Relaxed structures: In2VPO8

Biaxial strain was applied to In2VPO8 in the (001) plane. Positive strain is tensile. Indices refer to the conventional cell of the ordered crystal (Amm2). The atoms and the rest of the lattice relaxed, so that the only stress is the imposed one.

In2VPO8 (Amm2), relaxed in r2SCAN (VASP):
{"group": "Amm2", "cell": {"a": 6.745, "b": 5.546, "c": 8.246}, "sites": [["In", "4c", 0.2539, 0, 0.9954], ["O", "4c", 0.2074, 0, 0.247], ["O", "4c", 0.3114, 0, 0.7456], ["O", "4d", 0, 0.2395, 0.9769], ["O", "4e", 0.5, 0.2309, 0.5339], ["P", "2b", 0.5, 0, 0.6452], ["V", "2a", 0, 0, 0.3572]]}

In2VPO8 (Amm2), relaxed in rev-vdW-DF2 (CP2K):
{"group": "Amm2", "cell": {"a": 6.818, "b": 5.597, "c": 8.25}, "sites": [["In", "4c", 0.2535, 0, 0.9959], ["O", "4c", 0.208, 0, 0.2513], ["O", "4c", 0.3087, 0, 0.7413], ["O", "4d", 0, 0.2399, 0.9813], ["O", "4e", 0.5, 0.2314, 0.5288], ["P", "2b", 0.5, 0, 0.6428], ["V", "2a", 0, 0, 0.3602]]}

In2VPO8 (Amm2), +1.2% biaxial strain in the (001) plane, relaxed in r2SCAN (VASP):
{"group": "Amm2", "cell": {"a": 6.827, "b": 5.613, "c": 8.157}, "sites": [["In", "4c", 0.2534, 0, 0.9953], ["O", "4c", 0.2053, 0, 0.2486], ["O", "4c", 0.313, 0, 0.7444], ["O", "4d", 0, 0.2384, 0.9774], ["O", "4e", 0.5, 0.2306, 0.5327], ["P", "2b", 0.5, 0, 0.6431], ["V", "2a", 0, 0, 0.36]]}

In2VPO8 (Amm2), +1.2% biaxial strain in the (001) plane, relaxed in PBEsol (VASP):
{"group": "Amm2", "cell": {"a": 6.819, "b": 5.607, "c": 8.186}, "sites": [["In", "4c", 0.2529, 0, 0.9955], ["O", "4c", 0.2047, 0, 0.2478], ["O", "4c", 0.3108, 0, 0.745], ["O", "4d", 0, 0.2384, 0.977], ["O", "4e", 0.5, 0.2319, 0.5328], ["P", "2b", 0.5, 0, 0.6444], ["V", "2a", 0, 0, 0.3593]]}

In2VPO8 (Amm2), +1.2% biaxial strain in the (001) plane, relaxed in rev-vdW-DF2 (CP2K):
{"group": "Amm2", "cell": {"a": 6.899, "b": 5.664, "c": 8.158}, "sites": [["In", "4c", 0.253, 0, 0.9958], ["O", "4c", 0.2059, 0, 0.253], ["O", "4c", 0.3103, 0, 0.7399], ["O", "4d", 0, 0.2386, 0.9819], ["O", "4e", 0.5, 0.2313, 0.5276], ["P", "2b", 0.5, 0, 0.6404], ["V", "2a", 0, 0, 0.3633]]}

In2VPO8 (Amm2), +2.4% biaxial strain in the (001) plane, relaxed in r2SCAN (VASP):
{"group": "Amm2", "cell": {"a": 6.907, "b": 5.679, "c": 8.073}, "sites": [["In", "4c", 0.2528, 0, 0.9953], ["O", "4c", 0.2032, 0, 0.2501], ["O", "4c", 0.3146, 0, 0.7433], ["O", "4d", 0, 0.2374, 0.9779], ["O", "4e", 0.5, 0.2301, 0.5316], ["P", "2b", 0.5, 0, 0.641], ["V", "2a", 0, 0, 0.3628]]}

In2VPO8 (Amm2), +2.4% biaxial strain in the (001) plane, relaxed in PBEsol (VASP):
{"group": "Amm2", "cell": {"a": 6.9, "b": 5.674, "c": 8.103}, "sites": [["In", "4c", 0.2522, 0, 0.9954], ["O", "4c", 0.2025, 0, 0.2492], ["O", "4c", 0.3124, 0, 0.744], ["O", "4d", 0, 0.2374, 0.9774], ["O", "4e", 0.5, 0.2315, 0.5318], ["P", "2b", 0.5, 0, 0.6424], ["V", "2a", 0, 0, 0.3621]]}

In2VPO8 (Amm2), +2.4% biaxial strain in the (001) plane, relaxed in rev-vdW-DF2 (CP2K):
{"group": "Amm2", "cell": {"a": 6.981, "b": 5.731, "c": 8.068}, "sites": [["In", "4c", 0.2524, 0, 0.9957], ["O", "4c", 0.2042, 0, 0.255], ["O", "4c", 0.3118, 0, 0.7385], ["O", "4d", 0, 0.2375, 0.9823], ["O", "4e", 0.5, 0.231, 0.5263], ["P", "2b", 0.5, 0, 0.6381], ["V", "2a", 0, 0, 0.3662]]}

In2VPO8 (Amm2), +3.6% biaxial strain in the (001) plane, relaxed in r2SCAN (VASP):
{"group": "Amm2", "cell": {"a": 6.988, "b": 5.746, "c": 7.994}, "sites": [["In", "4c", 0.2521, 0, 0.9951], ["O", "4c", 0.2012, 0, 0.2513], ["O", "4c", 0.3161, 0, 0.7424], ["O", "4d", 0, 0.2368, 0.9782], ["O", "4e", 0.5, 0.2293, 0.5307], ["P", "2b", 0.5, 0, 0.6392], ["V", "2a", 0, 0, 0.3653]]}

In2VPO8 (Amm2), +3.6% biaxial strain in the (001) plane, relaxed in PBEsol (VASP):
{"group": "Amm2", "cell": {"a": 6.981, "b": 5.74, "c": 8.022}, "sites": [["In", "4c", 0.2514, 0, 0.9953], ["O", "4c", 0.2004, 0, 0.2505], ["O", "4c", 0.3139, 0, 0.743], ["O", "4d", 0, 0.2367, 0.9777], ["O", "4e", 0.5, 0.2308, 0.5309], ["P", "2b", 0.5, 0, 0.6404], ["V", "2a", 0, 0, 0.3647]]}

In2VPO8 (Amm2), +3.6% biaxial strain in the (001) plane, relaxed in rev-vdW-DF2 (CP2K):
{"group": "Amm2", "cell": {"a": 7.063, "b": 5.798, "c": 7.988}, "sites": [["In", "4c", 0.2516, 0, 0.9956], ["O", "4c", 0.2021, 0, 0.2563], ["O", "4c", 0.3133, 0, 0.7374], ["O", "4d", 0, 0.2368, 0.9826], ["O", "4e", 0.5, 0.2304, 0.5256], ["P", "2b", 0.5, 0, 0.6362], ["V", "2a", 0, 0, 0.3688]]}

In2VPO8 (Amm2), +3.6% biaxial strain in the (001) plane, other dimensions held, relaxed in r2SCAN (VASP):
{"group": "Amm2", "cell": {"a": 6.988, "b": 5.746, "c": 8.245}, "sites": [["In", "4c", 0.2515, 0, 0.9949], ["O", "4c", 0.1983, 0, 0.244], ["O", "4c", 0.3176, 0, 0.7491], ["O", "4d", 0, 0.2382, 0.9705], ["O", "4e", 0.5, 0.2279, 0.5392], ["P", "2b", 0.5, 0, 0.6467], ["V", "2a", 0, 0, 0.3579]]}

In2VPO8 (Amm2), +3.6% biaxial strain in the (001) plane, other dimensions held, relaxed in PBEsol (VASP):
{"group": "Amm2", "cell": {"a": 6.981, "b": 5.74, "c": 8.275}, "sites": [["In", "4c", 0.2509, 0, 0.995], ["O", "4c", 0.1977, 0, 0.2431], ["O", "4c", 0.3154, 0, 0.7498], ["O", "4d", 0, 0.2381, 0.9698], ["O", "4e", 0.5, 0.2293, 0.5397], ["P", "2b", 0.5, 0, 0.648], ["V", "2a", 0, 0, 0.3571]]}

In2VPO8 (Amm2), +3.6% biaxial strain in the (001) plane, other dimensions held, relaxed in rev-vdW-DF2 (CP2K):
{"group": "Amm2", "cell": {"a": 7.063, "b": 5.798, "c": 8.248}, "sites": [["In", "4c", 0.2511, 0, 0.9954], ["O", "4c", 0.1991, 0, 0.2488], ["O", "4c", 0.3148, 0, 0.7444], ["O", "4d", 0, 0.2378, 0.9743], ["O", "4e", 0.5, 0.2289, 0.5344], ["P", "2b", 0.5, 0, 0.644], ["V", "2a", 0, 0, 0.3613]]}
